Relaxed structures from a DFT study of interstitial Mg in Si3N4 (P63/m)

They can include metastable forms and reference structures, such as a clean host or a free molecule. Learned potentials proposed many of the starting structures, and made any amorphous part.

A periodic cell (MgN48Si36, charge +1, net moment 1 μB), relaxed in DD-RSH-CAM:
85
Lattice="3.8028 -6.5866 5.8122 -7.6055 0 5.8122 -3.8028 -6.5866 -5.8122" pbc="T T T"
N -2.78 -8.771 -2.184
N -6.203 -6.383 -2.184
N -2.423 -4.61 -2.184
N -1.016 -10.988 -0.737
Si -3.591 -9.263 -0.73
N -5.175 -8.56 -0.729
N -9.003 -6.801 -0.735
N -1.411 -6.791 -0.728
Si -6.225 -5.435 -0.73
Si -1.592 -5.068 -0.73
N -4.823 -4.416 -0.729
N -1.385 -1.978 -0.737
Si -0.205 -10.5 0.724
N -7.608 -8.787 0.729
N -2.782 -8.762 0.721
N 0.002 -8.785 0.728
Si -6.014 -8.11 0.722
Si -8.989 -7.749 0.724
Si -1.381 -7.743 0.722
N -6.196 -6.386 0.721
N -2.431 -4.618 0.721
Si -4.014 -3.914 0.721
N -3.803 -2.197 0.726
Si -2.214 -1.517 0.724
Si -2.404 -12.025 2.173
Si -5.348 -11.617 2.164
N -3.772 -10.969 2.175
N -1.005 -11.011 2.172
Si -3.588 -9.249 2.173
N -5.182 -8.566 2.176
N -9.032 -6.802 2.173
N -1.4 -6.794 2.176
Si -6.214 -5.444 2.172
Si 1.318 -5.412 2.162
Si -9.209 -5.083 2.174
Si -1.608 -5.072 2.174
N -7.612 -4.424 2.175
N -4.825 -4.407 2.175
N -0.026 -4.37 2.176
Si -7.382 -2.736 2.164
Si 0.204 -2.657 2.174
N -1.374 -1.954 2.173
N -6.241 -11.209 3.615
Si -0.216 -10.517 3.63
Si -7.827 -10.436 3.641
N -2.8 -8.753 3.631
N -0.033 -8.796 3.628
N -7.6 -8.749 3.628
Si 1.542 -8.153 3.641
Si -6 -8.093 3.63
Si -8.998 -7.731 3.631
Si -1.401 -7.74 3.63
N -6.18 -6.375 3.63
N 1.426 -6.391 3.613
N -2.43 -4.636 3.632
Si -4.008 -3.932 3.63
N -6.584 -2.169 3.616
N -3.778 -2.219 3.629
Si -2.197 -1.518 3.631
Si -5.125 -1.177 3.64
Si -5.387 -11.657 5.083
N -3.804 -10.979 5.077
Si -3.598 -9.263 5.08
N -5.181 -8.555 5.089
N -1.408 -6.798 5.088
Si -6.222 -5.428 5.079
Si 1.381 -5.427 5.082
Si -1.588 -5.074 5.079
N -7.604 -4.393 5.078
N -4.817 -4.413 5.089
N 0.002 -4.395 5.075
Si -7.399 -2.683 5.083
N -6.227 -11.207 6.528
N -2.785 -8.774 6.54
Si -6.02 -8.105 6.534
Si -1.379 -7.75 6.534
N -6.206 -6.376 6.539
N 1.412 -6.379 6.526
N -2.416 -4.615 6.54
Si -4.007 -3.912 6.534
N -6.591 -2.179 6.528
N -5.163 -8.548 8.003
N -1.413 -6.787 8.001
N -4.817 -4.435 8.004
Mg -3.824 -6.582 8.746

A periodic cell (MgN48Si36), relaxed in DD-RSH-CAM:
85
Lattice="3.8028 -6.5866 5.8122 -7.6055 0 5.8122 -3.8028 -6.5866 -5.8122" pbc="T T T"
Mg -3.922 -6.367 -2.989
N -2.534 -4.954 -2.416
N -2.829 -8.599 -2.2
N -6.098 -6.345 -2.219
Si -3.574 -3.779 -1.693
N -1.015 -10.939 -0.763
N -8.987 -6.787 -0.764
Si -3.593 -9.204 -0.723
N -5.176 -8.503 -0.741
N -1.422 -6.72 -0.715
Si -6.227 -5.384 -0.736
Si -1.763 -4.891 -0.698
N -4.833 -4.416 -0.671
N -1.312 -1.802 -0.737
Si -0.213 -10.487 0.729
N -7.576 -8.784 0.687
N 0.003 -8.761 0.718
N -2.785 -8.712 0.725
Si -6.01 -8.066 0.722
Si -8.95 -7.761 0.676
Si -1.365 -7.691 0.724
N -6.218 -6.352 0.712
Si -3.896 -3.927 0.716
Si -2.219 -1.445 0.687
N -3.766 -2.181 0.762
N -2.404 -4.72 0.929
Si -2.467 -11.928 2.111
N -0.994 -11.127 2.085
N -9.002 -6.819 2.113
Si -9.137 -5.085 2.056
N -7.592 -4.358 2.136
Si -5.41 -11.64 2.165
N -3.842 -10.923 2.17
Si -3.589 -9.209 2.179
N -5.171 -8.498 2.175
N -1.337 -6.814 2.226
Si -6.195 -5.386 2.16
Si 1.395 -5.382 2.156
N -4.8 -4.386 2.182
N 0.014 -4.352 2.217
Si 0.235 -2.664 2.155
Si -7.387 -2.642 2.152
N -1.293 -1.791 2.167
Si -1.551 -5.114 2.288
N -6.242 -11.192 3.6
Si -7.808 -10.461 3.612
N -7.589 -8.745 3.623
N -2.769 -8.743 3.63
N 0.082 -8.727 3.639
Si -6.005 -8.052 3.629
Si 1.639 -7.999 3.617
Si -1.337 -7.766 3.646
N -6.236 -6.333 3.62
N 1.432 -6.3 3.606
Si -4.013 -3.921 3.631
N -6.583 -2.155 3.608
N -3.8 -2.191 3.615
Si -2.244 -1.507 3.631
Si -5.185 -1.149 3.604
Si -8.931 -7.672 3.652
N -2.412 -4.601 3.695
Si -5.394 -11.644 5.031
N -3.815 -10.957 5.043
Si -3.588 -9.235 5.072
N -5.169 -8.511 5.076
N -1.376 -6.788 5.09
Si -6.31 -5.372 5.068
Si 1.39 -5.364 5.06
Si -1.572 -5.063 5.112
N -4.861 -4.382 5.076
N -7.693 -4.312 5.058
N 0.005 -4.332 5.078
Si -7.405 -2.623 5.061
N -6.216 -11.198 6.463
N -2.772 -8.738 6.52
Si -6.023 -8.066 6.526
Si -1.351 -7.74 6.535
N -6.224 -6.332 6.521
N 1.328 -6.335 6.493
N -2.434 -4.617 6.535
Si -4.012 -3.904 6.51
N -6.571 -2.16 6.518
N -5.16 -8.503 7.976
N -1.39 -6.774 7.982
N -4.82 -4.354 7.968

A periodic cell (MgN48Si36, charge +1, atomic moments summing to 0.4 μB), relaxed in r2SCAN:
85
Lattice="3.8028 -6.5866 5.8122 -7.6055 0 5.8122 -3.8028 -6.5866 -5.8122" pbc="T T T"
Mg -3.809 -6.566 -2.933
N -2.776 -8.755 -2.189
N -6.182 -6.395 -2.191
N -2.452 -4.628 -2.192
N -1.022 -11 -0.714
Si -3.592 -9.267 -0.722
N -5.183 -8.565 -0.727
N -9.015 -6.791 -0.715
N -1.402 -6.795 -0.727
Si -6.23 -5.431 -0.722
Si -1.592 -5.067 -0.722
N -4.828 -4.401 -0.727
N -1.375 -1.973 -0.715
Si -0.213 -10.496 0.73
N -7.607 -8.782 0.736
N -2.783 -8.765 0.724
N -0.003 -8.785 0.738
Si -6.015 -8.108 0.733
Si -8.983 -7.744 0.73
Si -1.382 -7.743 0.733
N -6.197 -6.384 0.723
N -2.432 -4.617 0.723
Si -4.015 -3.913 0.733
N -3.804 -2.197 0.736
Si -2.216 -1.525 0.73
Si -2.49 -12.004 2.171
Si -5.417 -11.653 2.181
N -3.832 -10.956 2.184
N -1.025 -11.019 2.2
Si -3.594 -9.242 2.182
N -5.173 -8.543 2.182
N -9.024 -6.779 2.197
N -1.426 -6.794 2.181
Si -6.209 -5.442 2.182
Si 1.387 -5.449 2.181
Si -1.61 -5.076 2.182
Si -9.152 -5.021 2.171
N -7.574 -4.38 2.183
N -4.814 -4.424 2.182
N -0.008 -4.424 2.182
Si -7.385 -2.66 2.181
Si 0.227 -2.736 2.172
N -1.362 -1.973 2.197
N -6.24 -11.218 3.639
Si -7.819 -10.517 3.639
Si -0.232 -10.435 3.65
N -7.582 -8.804 3.638
N -2.775 -8.769 3.637
N 0.005 -8.749 3.637
Si -5.998 -8.109 3.639
Si 1.607 -8.097 3.638
Si -8.929 -7.758 3.648
Si -1.391 -7.725 3.639
N -6.207 -6.388 3.636
N 1.423 -6.38 3.639
N -2.431 -4.607 3.637
Si -4.025 -3.927 3.64
N -6.597 -2.164 3.639
N -3.835 -2.207 3.638
Si -2.254 -1.567 3.649
Si -5.201 -1.147 3.639
Si -5.397 -11.654 5.087
N -3.804 -10.98 5.083
Si -3.587 -9.262 5.091
N -5.172 -8.562 5.092
N -1.411 -6.784 5.092
Si -6.23 -5.438 5.09
Si 1.379 -5.433 5.088
Si -1.598 -5.062 5.09
N -7.611 -4.392 5.082
N -4.832 -4.415 5.091
N -0.001 -4.392 5.085
Si -7.396 -2.676 5.088
N -6.226 -11.197 6.548
N -2.778 -8.759 6.541
Si -6.012 -8.113 6.542
Si -1.38 -7.736 6.542
N -6.199 -6.391 6.541
N 1.397 -6.382 6.548
N -2.438 -4.613 6.541
Si -4.023 -3.913 6.542
N -6.582 -2.188 6.547
N -5.178 -8.569 7.997
N -1.4 -6.787 7.997
N -4.833 -4.408 7.996
